Relaxed structures: Ba2MnB2O6

In Ba2MnB2O6, every B atom was replaced by Al, Ga or In. Each began in the structure of Ba2MnB2O6, and the atoms and the lattice relaxed within its symmetry.

Ba2MnB2O6 (R-3m), spin-polarized, not the ground state, relaxed in r2SCAN+rVV10 (VASP):
{"group": "R-3m", "cell": {"a": 5.407, "c": 16.542}, "sites": [["B", "6c", 0, 0, 0.4137], ["Ba", "6c", 0, 0, 0.2236], ["Mn", "3a", 0, 0, 0], ["O", "18h", 0.0371, 0.5185, 0.2537]]}

Ba2MnAl2O6 (R-3m), spin-polarized, unstable to distortion according to a learned potential, relaxed in r2SCAN+rVV10 (VASP):
{"group": "R-3m", "cell": {"a": 5.81, "c": 16.926}, "sites": [["Al", "6c", 0, 0, 0.415], ["Ba", "6c", 0, 0, 0.2113], ["Mn", "3a", 0, 0, 0], ["O", "18h", 0.0031, 0.5016, 0.7495]]}

Ba2MnGa2O6 (R-3m), spin-polarized, unstable to distortion according to a learned potential, relaxed in r2SCAN+rVV10 (VASP):
{"group": "R-3m", "cell": {"a": 5.754, "c": 16.555}, "sites": [["Ba", "6c", 0, 0, 0.2262], ["Ga", "6c", 0, 0, 0.4298], ["Mn", "3a", 0, 0, 0], ["O", "18h", 0.027, 0.5135, 0.7367]]}

Ba2MnIn2O6 (R-3m), spin-polarized, unstable to distortion according to a learned potential, relaxed in r2SCAN+rVV10 (VASP):
{"group": "R-3m", "cell": {"a": 6.124, "c": 16.771}, "sites": [["Ba", "6c", 0, 0, 0.2066], ["In", "6c", 0, 0, 0.4209], ["Mn", "3a", 0, 0, 0], ["O", "18h", 0.0505, 0.5253, 0.738]]}
